Relaxed structures: Zr2NbCN2

The C and N atoms of Zr2NbCN2 were arranged in different patterns on the sites that they share. All patterns used one cell of 12 atoms with 6 of these sites, and the atoms and the lattice relaxed.

Zr2NbCN2 (Cm), Cm order with 56% unlike pairs, relaxed in PBEsol:
{"group": "Cm", "cell": {"a": 10.592, "b": 6.008, "c": 5.355, "beta": 118.17}, "sites": [["C", "2a", 0.0083, 0.5, 0.443], ["C", "2a", 0.213, 0, 0.9877], ["N", "2a", 0.0055, 0, 0.4087], ["N", "2a", 0.2039, 0.5, 0.9985], ["N", "2a", 0.2881, 0, 0.5814], ["N", "2a", 0.3005, 0.5, 0.6136], ["Nb", "4b", 0.1657, 0.2505, 0.6659], ["Zr", "2a", 0.489, 0, 0.9706], ["Zr", "2a", 0.4968, 0.5, 0.0011], ["Zr", "4b", 0.3318, 0.2519, 0.3318]]}

Zr2NbCN2 (Cm), Cm order with 44% unlike pairs, relaxed in PBEsol:
{"group": "Cm", "cell": {"a": 10.593, "b": 6.045, "c": 5.423, "beta": 120.2}, "sites": [["C", "2a", 0.2182, 0, 0.4547], ["C", "2a", 0.2717, 0, 0.9929], ["N", "2a", 0.0018, 0, 0.5906], ["N", "2a", 0.0059, 0.5, 0.6004], ["N", "2a", 0.1969, 0.5, 0.4004], ["N", "2a", 0.3004, 0.5, 0.9873], ["Nb", "4b", 0.1666, 0.2494, 0.6658], ["Zr", "2a", 0.0087, 0, 0.9944], ["Zr", "2a", 0.4948, 0, 0.9843], ["Zr", "4b", 0.3343, 0.2532, 0.3317]]}
